Ba2TeSe2 (I4/mmm)

The starting structure is a calculated one from the Alexandria database (agm005898183).

How was it computed?
The geometry is from HSE06 (VASP, 520 eV cutoff) under symmetry constraints. Values from r2SCAN (VASP) follow a separate relaxation.

Computing times, on virtual CPUs of a shared Intel Xeon server
Method | k-points | One run
HSE06 (VASP) | 3×3×3 | not given
r2SCAN (VASP) | 6×6×6 | not given
GLLB-SC (GPAW) | 6×6×6 | 3.2 min on 2 CPUs
PBE0 (VASP) | 3×3×3 | not given
RPA@r2SCAN (VASP) | n/a | not given
HSE06+BSE (VASP) | 6×6×6 | not given
One run is the wall time to compute the 5-atom cell from scratch, at fixed geometry with those k-points, plus any analysis of its bands, orbitals and charges, which differs between methods. Semilocal runs correct the energies, forces and stresses of HSE06 (VASP) for a coarse k-mesh, and a single run's time leaves them out. The time of a method with +BSE in its name includes its semilocal bands and screening, but not the run whose gap it borrows. The RPA's time for a cell covers about twenty starts of its program, on the primitive cell and several k-meshes, which count as one run.

A machine-learned potential finds that this structure, once disturbed, distorts and gains at least 22 meV per atom. Spin-orbit coupling is left out of the properties listed below, though the crystal holds Te. Optical values are for the mean permittivity over polarisations, from direct transitions, broadened by 0.1 eV or more, and lack excitons, local fields and phonons. They have a k-mesh of their own (10×10×10), which can leave them a few per cent off. For HSE06 they come from its own bands, often on a coarser mesh. The onset of absorption is not the band gap. In tests on known crystals, it was typically 23% too low in PBEsol and 8% too low in r2SCAN, but 9% too high with the hybrid HSE06. The HSE06 k-mesh is coarse, which can put its gap about 0.1 eV off.

Where are the atoms?
The crystal is tetragonal (I4/mmm). Its primitive cell in JSON:
{"lattice_angstrom": [[0.0, -4.5531, 0.0], [-4.5531, 0.0, 0.0], [2.2766, -2.2766, -8.3708]], "species": ["Se", "Se", "Te", "Ba", "Ba"], "fractional": [[0.1691, 0.8309, 0.6618], [0.8309, 0.1691, 0.3382], [0.0, 0.0, 0.0], [0.3655, 0.6345, 0.269], [0.6345, 0.3655, 0.731]]}

What does the calculation predict?
Band gap (eV): HSE06 gives 1.97, r2SCAN gives 1.49
Formation energy (eV/atom): HSE06 gives −1.796, r2SCAN gives −1.872
Volume per atom (Å³): HSE06 gives 34.71, r2SCAN gives 34.89
Onset of strong absorption (10 per μm), in eV: HSE06 gives 2.72, r2SCAN gives 2.33

In HSE06 the gap is indirect. PBE0 typically makes a semiconductor's gap 0.5 eV too wide. The hybrid PBE0 in the program VASP disagrees on the band gap, giving 2.59 eV.

What is known of its stability?
At 0 K, PBEsol in the program VASP finds it unstable against strain, though SG4 in the program VASP finds no imaginary vibration at the zone centre. The RPA's numerical error is about 5 meV per atom in a crystal with a clear gap and 15 in one without, or at times three times that, so it doesn't resolve smaller differences. In RPA@r2SCAN (VASP), at the HSE06 geometry, this crystal's formation energy from the elements is −1.853 eV/atom.